Relaxed structures: Hf5ZrC4N2

In Hf5ZrC4N2, every Zr atom was replaced by Ti or Mo. Each began in the structure of Hf5ZrC4N2, and the atoms and the lattice relaxed within its symmetry.

Hf5ZrC4N2 (C2/m), relaxed in BEEF-vdW (VASP):
{"group": "C2/m", "cell": {"a": 17.011, "b": 3.272, "c": 5.667, "beta": 109.45}, "sites": [["C", "4i", 0.0864, 0.5, 0.9215], ["C", "4i", 0.0871, 0, 0.4186], ["Hf", "2a", 0, 0, 0], ["Hf", "4i", 0.1644, 0, 0.831], ["Hf", "4i", 0.1646, 0.5, 0.3311], ["N", "4i", 0.2498, 0.5, 0.7506], ["Zr", "2d", 0, 0.5, 0.5]]}

Hf5TiC4N2 (C2/m), relaxed in PBEsol (VASP):
{"group": "C2/m", "cell": {"a": 16.608, "b": 3.206, "c": 5.548, "beta": 109.47}, "sites": [["C", "4i", 0.0823, 0, 0.4204], ["C", "4i", 0.0839, 0.5, 0.9127], ["Hf", "2a", 0, 0, 0], ["Hf", "4i", 0.1632, 0.5, 0.3315], ["Hf", "4i", 0.1636, 0, 0.8287], ["N", "4i", 0.25, 0.5, 0.7485], ["Ti", "2d", 0, 0.5, 0.5]]}

Hf5TiC4N2 (C2/m), relaxed in BEEF-vdW (VASP):
{"group": "C2/m", "cell": {"a": 16.781, "b": 3.237, "c": 5.602, "beta": 109.46}, "sites": [["C", "4i", 0.0825, 0, 0.4204], ["C", "4i", 0.084, 0.5, 0.9131], ["Hf", "2a", 0, 0, 0], ["Hf", "4i", 0.1626, 0.5, 0.3311], ["Hf", "4i", 0.1629, 0, 0.828], ["N", "4i", 0.2499, 0.5, 0.7484], ["Ti", "2d", 0, 0.5, 0.5]]}

Hf5MoC4N2 (C2/m), relaxed in PBEsol (VASP):
{"group": "C2/m", "cell": {"a": 16.528, "b": 3.207, "c": 5.556, "beta": 109.57}, "sites": [["C", "4i", 0.0821, 0, 0.4186], ["C", "4i", 0.0838, 0.5, 0.9152], ["Hf", "2a", 0, 0, 0], ["Hf", "4i", 0.162, 0.5, 0.3288], ["Hf", "4i", 0.163, 0, 0.827], ["Mo", "2d", 0, 0.5, 0.5], ["N", "4i", 0.2496, 0.5, 0.7487]]}

Hf5MoC4N2 (C2/m), relaxed in BEEF-vdW (VASP):
{"group": "C2/m", "cell": {"a": 16.696, "b": 3.239, "c": 5.614, "beta": 109.53}, "sites": [["C", "4i", 0.0827, 0, 0.4182], ["C", "4i", 0.0843, 0.5, 0.917], ["Hf", "2a", 0, 0, 0], ["Hf", "4i", 0.1615, 0.5, 0.3285], ["Hf", "4i", 0.1621, 0, 0.8257], ["Mo", "2d", 0, 0.5, 0.5], ["N", "4i", 0.2494, 0.5, 0.7486]]}

Hf5MoC4N2 (C2/m), held on the lattice of Hf5ZrC4N2, relaxed in r2SCAN (VASP):
{"group": "C2/m", "cell": {"a": 16.951, "b": 3.26, "c": 5.647, "beta": 109.46}, "sites": [["C", "4i", 0.0834, 0, 0.4183], ["C", "4i", 0.0848, 0.5, 0.9185], ["Hf", "2a", 0, 0, 0], ["Hf", "4i", 0.1612, 0.5, 0.3285], ["Hf", "4i", 0.1617, 0, 0.825], ["Mo", "2d", 0, 0.5, 0.5], ["N", "4i", 0.249, 0.5, 0.7482]]}

Hf5MoC4N2 (C2/m), held on the lattice of Hf5ZrC4N2, relaxed in PBEsol (VASP):
{"group": "C2/m", "cell": {"a": 16.837, "b": 3.242, "c": 5.614, "beta": 109.46}, "sites": [["C", "4i", 0.0823, 0, 0.4186], ["C", "4i", 0.0839, 0.5, 0.9157], ["Hf", "2a", 0, 0, 0], ["Hf", "4i", 0.1616, 0.5, 0.3285], ["Hf", "4i", 0.1625, 0, 0.8263], ["Mo", "2d", 0, 0.5, 0.5], ["N", "4i", 0.2494, 0.5, 0.7485]]}

Hf5MoC4N2 (C2/m), held on the lattice of Hf5ZrC4N2, relaxed in BEEF-vdW (VASP):
{"group": "C2/m", "cell": {"a": 17.011, "b": 3.272, "c": 5.667, "beta": 109.45}, "sites": [["C", "4i", 0.083, 0, 0.4182], ["C", "4i", 0.0844, 0.5, 0.9175], ["Hf", "2a", 0, 0, 0], ["Hf", "4i", 0.161, 0.5, 0.3285], ["Hf", "4i", 0.1616, 0, 0.8252], ["Mo", "2d", 0, 0.5, 0.5], ["N", "4i", 0.2491, 0.5, 0.7483]]}
